Orthorhombic SmMnP from first principles

The starting structure is that of CeNiP (P63/mmc), with Ce replaced by Sm, and Ni replaced by Mn.

Method
VASP relaxed the atoms and the lattice in PBE, with PBE PAW potentials (P, Mn_pv, Sm_3), a 520 eV cutoff, Gaussian smearing of 0.1 eV and 7×4×2 k-points along the computed cell's own vectors. The spins are collinear and spin–orbit coupling is left out, so no moment has an orbital part. An atom's moment is the part within a sphere round it, so the atoms' moments needn't add up to the cell's. In a test, such moments on V to Ni lay typically 0.2 to 0.4 μB from measured ordered moments. In a test, a search of spin orders like the one below ended with antiparallel spins for three in four known antiferromagnets, and with parallel ones for seven in eight ferromagnets.

Computing times, on virtual CPUs of a shared Intel Xeon server
Method | k-points | Work | Runs | Total CPU time
PBE (VASP) | 7×4×2 | 1 cell of 24 atoms, relaxed | 10 | 8.5 h
A total includes any relaxation, mostly from another method's geometry, and further runs for band edges, spin states, other properties or references, whose cells and meshes can differ.

The relaxed crystal lies within 0.1 Å of the higher symmetry P63/mmc. In a test of crystals so near a higher symmetry, about one in twenty had stopped over 1 meV per atom short of its minimum. The 4f electrons of Sm are frozen in the core, as in Sm³⁺, so no computed moment includes theirs. By Hund's rules the free ion has 0.71 μB, from spin and orbit together, and a crystal's field can lower that. The PBE formation energy is against the pure elements, each relaxed by the same method, and has no fitted corrections. In a test on known compounds, such values lay typically 0.05 eV per atom from measured enthalpies, and over 0.18 in one case of ten. It doesn't show whether the crystal is stable against other compounds.

Results
Net spin moment of the 24-atom cell, without the 4f electrons of Sm: PBE gives 0.00 μB
Formation energy: PBE gives −0.754 eV/atom
Volume: PBE gives 19.24 Å³ per atom

In PBE the state given has antiparallel spins that cancel, and no gap or one of under 0.1 eV. Its spins started with sizes of 4 μB on Mn. The cell was doubled to hold this order. The crystal was first relaxed from a start with parallel spins, and two other patterns of signs were then tried at that geometry. The lower lay 42 meV per atom of Mn below the first state, so it was relaxed in its turn and is the one given. The first had parallel spins, with a net moment of 24.03 μB for this cell. An order that wasn't tried may lie lower. The relaxation kept the symmetry of the atoms and their starting spins. Any distortions of under 0.02 Å were then averaged out. The crystal started in the space group P63/mmc and ended in Cmcm. That change may belong to this one state at 0 K, and need not be seen in a sample.

Structure
The crystal is orthorhombic (Cmcm). Its 24-atom cell in POSCAR format:
SmMnP
1.0
4.0503 0 0
0 7.0156 0
0 0 16.2465
P Mn Sm
8 8 8
Direct
0.5 0.1673 0.3777
0 0.3327 0.6223
0 0.3327 0.8777
0.5 0.1673 0.1223
0 0.6673 0.3777
0.5 0.8327 0.6223
0.5 0.8327 0.8777
0 0.6673 0.1223
0.5 0.1624 0.87
0 0.3376 0.13
0 0.3376 0.37
0.5 0.1624 0.63
0 0.6624 0.87
0.5 0.8376 0.13
0.5 0.8376 0.37
0 0.6624 0.63
0 0 0
0 0 0.5
0 0.995 0.75
0 0.005 0.25
0.5 0.5 0
0.5 0.5 0.5
0.5 0.495 0.75
0.5 0.505 0.25

Spin moments in μB, without the 4f electrons of Sm, in the same order of atoms:
PBE: 0.00 0.00 0.00 0.00 0.00 0.00 0.00 0.00 2.93 −2.93 2.93 −2.93 −2.93 2.93 −2.93 2.93 −0.06 0.06 0.00 0.00 0.06 −0.06 0.00 0.00